Relaxed structures: SnGe5

In SnGe5, every Sn atom was replaced by Si or Pb. Each began in the structure of SnGe5, and the atoms and the lattice relaxed within its symmetry.

SnGe5 (I-4m2), relaxed in revTPSS (VASP):
{"group": "I-4m2", "cell": {"a": 4.136, "c": 17.599}, "sites": [["Ge", "2a", 0, 0, 0], ["Ge", "4e", 0, 0, 0.3412], ["Ge", "4f", 0, 0.5, 0.0796], ["Sn", "2d", 0, 0.5, 0.75]]}

SnGe5 (I-4m2), relaxed in LDA (CP2K):
{"group": "I-4m2", "cell": {"a": 4.055, "c": 17.229}, "sites": [["Ge", "2a", 0, 0, 0], ["Ge", "4e", 0, 0, 0.3409], ["Ge", "4f", 0, 0.5, 0.0797], ["Sn", "2d", 0, 0.5, 0.75]]}

SiGe5 (I-4m2), relaxed in revTPSS (VASP):
{"group": "I-4m2", "cell": {"a": 3.999, "c": 16.973}, "sites": [["Ge", "2a", 0, 0, 0], ["Ge", "4e", 0, 0, 0.3306], ["Ge", "4f", 0, 0.5, 0.0845], ["Si", "2d", 0, 0.5, 0.75]]}

SiGe5 (I-4m2), relaxed in LDA (CP2K):
{"group": "I-4m2", "cell": {"a": 3.928, "c": 16.646}, "sites": [["Ge", "2a", 0, 0, 0], ["Ge", "4e", 0, 0, 0.3312], ["Ge", "4f", 0, 0.5, 0.0842], ["Si", "2d", 0, 0.5, 0.75]]}

PbGe5 (I-4m2), relaxed in PBEsol (VASP):
{"group": "I-4m2", "cell": {"a": 4.143, "c": 17.855}, "sites": [["Ge", "2a", 0, 0, 0], ["Ge", "4e", 0, 0, 0.345], ["Ge", "4f", 0, 0.5, 0.0779], ["Pb", "2d", 0, 0.5, 0.75]]}

PbGe5 (I-4m2), relaxed in revTPSS (VASP):
{"group": "I-4m2", "cell": {"a": 4.167, "c": 17.989}, "sites": [["Ge", "2a", 0, 0, 0], ["Ge", "4e", 0, 0, 0.3452], ["Ge", "4f", 0, 0.5, 0.0778], ["Pb", "2d", 0, 0.5, 0.75]]}

PbGe5 (I-4m2), relaxed in LDA (CP2K):
{"group": "I-4m2", "cell": {"a": 4.08, "c": 17.433}, "sites": [["Ge", "2a", 0, 0, 0], ["Ge", "4e", 0, 0, 0.3433], ["Ge", "4f", 0, 0.5, 0.0787], ["Pb", "2d", 0, 0.5, 0.75]]}
